Relaxed structures: Ga4AlAs4Sb

One point defect at a time was put into Ga4AlAs4Sb: Ga vacancy (site 1 of 4); Al-on-Ga antisite (site 4 of 4); As vacancy (site 2 of 4). The perfect cell has 30 atoms. Its lattice was held, and the atoms relaxed.

Ga4AlAs4Sb (R3m), relaxed in r2SCAN:
{"group": "R3m", "cell": {"a": 4.077, "c": 49.934}, "sites": [["Al", "3a", 0, 0, 0.8001], ["As", "3a", 0, 0, 0.1491], ["As", "3a", 0, 0, 0.3523], ["As", "3a", 0, 0, 0.5477], ["As", "3a", 0, 0, 0.7508], ["Ga", "3a", 0, 0, 0.0031], ["Ga", "3a", 0, 0, 0.1985], ["Ga", "3a", 0, 0, 0.4015], ["Ga", "3a", 0, 0, 0.5966], ["Sb", "3a", 0, 0, 0.9502]]}

A neutral Ga vacancy (site 1 of 4) in Ga4AlAs4Sb (R3m), 30-atom cell, relaxed in r2SCAN:
29
Lattice="0 -7.0615 0 -6.1155 -3.5308 0 2.0385 -1.1769 -16.6446" pbc="T T T"
Ga -2.041 -8.244 -16.371
Ga 0.004 -4.702 -16.371
As -4.079 -9.556 -15.77
As -2.146 -5.822 -15.771
As 0.12 -2.282 -15.77
Ga -4.081 -9.418 -13.326
Ga -2.049 -5.879 -13.323
Ga 0 -2.349 -13.326
As -4.081 -7.057 -12.483
As 0 -7.061 -12.48
As -2.044 -3.529 -12.483
Al -4.079 -7.063 -10.022
Al -0.004 -7.059 -10.015
Al -2.038 -3.529 -10.022
As -2.043 -8.239 -9.217
As -4.075 -4.709 -9.22
As -0.002 -4.703 -9.217
Ga -2.039 -8.238 -6.752
Ga -4.077 -4.708 -6.754
Ga 0 -4.707 -6.752
As -4.085 -9.421 -5.936
As -2.029 -5.89 -5.933
As 0.001 -2.344 -5.936
Ga -4.188 -9.483 -3.492
Ga -1.923 -5.951 -3.487
Ga 0.003 -2.224 -3.492
Sb -4.074 -7.065 -2.432
Sb -2.034 -3.532 -2.432
Sb 0.008 -7.066 -2.047

A neutral Ga vacancy (site 1 of 4) in Ga4AlAs4Sb (R3m), 30-atom cell, relaxed in PBEsol:
29
Lattice="0 -7.0508 0 -6.1062 -3.5254 0 2.0354 -1.1751 -16.6201" pbc="T T T"
Ga -2.038 -8.229 -16.353
Ga 0.001 -4.697 -16.353
As -4.073 -9.581 -15.807
As -2.183 -5.791 -15.805
As 0.154 -2.258 -15.807
Ga -4.074 -9.417 -13.346
Ga -2.05 -5.868 -13.345
Ga 0.013 -2.34 -13.346
As -4.072 -7.056 -12.502
As -0.004 -7.048 -12.49
As -2.032 -3.522 -12.502
Al -4.072 -7.055 -10.028
Al -0.005 -7.048 -10.012
Al -2.032 -3.522 -10.028
As -2.042 -8.229 -9.202
As -4.066 -4.704 -9.212
As -0.001 -4.693 -9.202
Ga -2.038 -8.226 -6.727
Ga -4.069 -4.701 -6.735
Ga -0.001 -4.698 -6.727
As -4.088 -9.411 -5.9
As -2.021 -5.884 -5.898
As 0 -2.33 -5.9
Ga -4.229 -9.494 -3.443
Ga -1.873 -5.969 -3.44
Ga 0.002 -2.167 -3.443
Sb -4.07 -7.052 -2.423
Sb -2.034 -3.526 -2.423
Sb 0.004 -7.053 -1.835

A neutral Al-on-Ga antisite (site 4 of 4) in Ga4AlAs4Sb (R3m), 30-atom cell, relaxed in r2SCAN:
30
Lattice="0 -7.0615 0 -6.1155 -3.5308 0 2.0385 -1.1769 -16.6446" pbc="T T T"
Ga -2.038 -8.239 -16.491
Ga -4.078 -4.708 -16.491
Ga 0 -4.707 -16.491
As -4.077 -9.415 -15.695
As -2.039 -5.885 -15.695
As 0 -2.354 -15.694
Ga -4.077 -9.415 -13.238
Ga -2.039 -5.885 -13.238
Al 0 -2.354 -13.237
As -4.078 -7.061 -12.442
As 0 -7.063 -12.442
As -2.038 -3.53 -12.442
Al -4.075 -7.063 -9.98
Al 0 -7.059 -9.98
Al -2.04 -3.532 -9.98
As -2.038 -8.239 -9.198
As -4.078 -4.708 -9.198
As 0 -4.707 -9.198
Ga -2.038 -8.238 -6.734
Ga -4.077 -4.708 -6.734
Ga 0 -4.708 -6.734
As -4.077 -9.415 -5.941
As -2.039 -5.885 -5.941
As 0 -2.354 -5.941
Ga -4.077 -9.415 -3.498
Ga -2.038 -5.885 -3.498
Ga 0 -2.354 -3.498
Sb -4.077 -7.061 -2.489
Sb 0.001 -7.061 -2.489
Sb -2.038 -3.531 -2.489

A neutral Al-on-Ga antisite (site 4 of 4) in Ga4AlAs4Sb (R3m), 30-atom cell, relaxed in PBEsol:
30
Lattice="0 -7.0508 0 -6.1062 -3.5254 0 2.0354 -1.1751 -16.6201" pbc="T T T"
Ga -2.035 -8.226 -16.462
Ga -4.071 -4.701 -16.462
Ga 0 -4.7 -16.462
As -4.071 -9.401 -15.673
As -2.035 -5.876 -15.673
As 0 -2.35 -15.674
Ga -4.071 -9.401 -13.219
Ga -2.035 -5.876 -13.219
Al 0 -2.35 -13.217
As -4.069 -7.052 -12.428
As 0 -7.049 -12.428
As -2.037 -3.526 -12.428
Al -4.069 -7.052 -9.967
Al 0 -7.049 -9.967
Al -2.037 -3.526 -9.967
As -2.035 -8.226 -9.184
As -4.072 -4.701 -9.184
As 0 -4.699 -9.184
Ga -2.035 -8.226 -6.724
Ga -4.071 -4.701 -6.723
Ga 0 -4.7 -6.723
As -4.071 -9.401 -5.935
As -2.035 -5.876 -5.935
As 0 -2.35 -5.934
Ga -4.07 -9.401 -3.497
Ga -2.035 -5.876 -3.497
Ga 0 -2.35 -3.497
Sb -4.071 -7.051 -2.479
Sb 0.001 -7.05 -2.479
Sb -2.035 -3.526 -2.479

A neutral As vacancy (site 2 of 4) in Ga4AlAs4Sb (R3m), 30-atom cell, relaxed in r2SCAN:
29
Lattice="0 -7.0615 0 -6.1155 -3.5308 0 2.0385 -1.1769 -16.6446" pbc="T T T"
Ga -2.048 -8.243 -16.498
Ga -4.09 -4.7 -16.475
Ga 0 -4.697 -16.498
As -4.086 -9.398 -15.657
As -2.045 -5.881 -15.684
As -0.019 -2.355 -15.657
Ga -4.096 -9.379 -13.176
Ga -2.089 -5.856 -13.205
Ga -0.041 -2.356 -13.176
As -0.021 -7.05 -12.417
As -4.11 -7.002 -12.319
As -2.106 -3.531 -12.319
Al -0.051 -7.032 -9.976
Al -4.131 -6.914 -9.821
Al -2.194 -3.558 -9.821
As -2.078 -8.208 -9.162
As -0.046 -4.689 -9.162
Ga -3.942 -4.785 -7.182
Ga -1.976 -8.269 -6.703
Ga 0.058 -4.747 -6.703
As -4.016 -9.517 -6.046
As -2.001 -5.906 -5.981
As 0.118 -2.356 -6.046
Ga -4.052 -9.473 -3.575
Ga 0.062 -2.346 -3.575
Ga -2.037 -5.885 -3.527
Sb -4.059 -7.103 -2.525
Sb 0.012 -7.068 -2.509
Sb -1.994 -3.526 -2.525

A neutral As vacancy (site 2 of 4) in Ga4AlAs4Sb (R3m), 30-atom cell, relaxed in PBEsol:
29
Lattice="0 -7.0508 0 -6.1062 -3.5254 0 2.0354 -1.1751 -16.6201" pbc="T T T"
Ga -2.046 -8.233 -16.459
Ga 0.001 -4.688 -16.459
Ga -4.087 -4.691 -16.426
As -4.08 -9.379 -15.61
As -2.041 -5.873 -15.644
As -0.023 -2.353 -15.61
Ga -2.096 -5.841 -13.152
Ga -4.089 -9.358 -13.116
Ga -0.046 -2.356 -13.116
As -0.022 -7.038 -12.377
As -4.107 -6.982 -12.249
As -2.113 -3.528 -12.249
Al -0.008 -7.046 -9.921
Al -4.138 -6.823 -9.727
Al -2.267 -3.581 -9.727
As -2.086 -8.19 -9.162
As -0.057 -4.675 -9.162
Ga -3.905 -4.796 -7.367
Ga -1.96 -8.265 -6.714
Ga 0.071 -4.746 -6.714
As -3.999 -9.541 -6.09
As 0.157 -2.343 -6.09
As -2.008 -5.891 -6.016
Ga -4.046 -9.478 -3.624
Ga -2.047 -5.869 -3.569
Ga 0.079 -2.333 -3.624
Sb -4.054 -7.106 -2.521
Sb 0.004 -7.053 -2.5
Sb -1.979 -3.512 -2.521
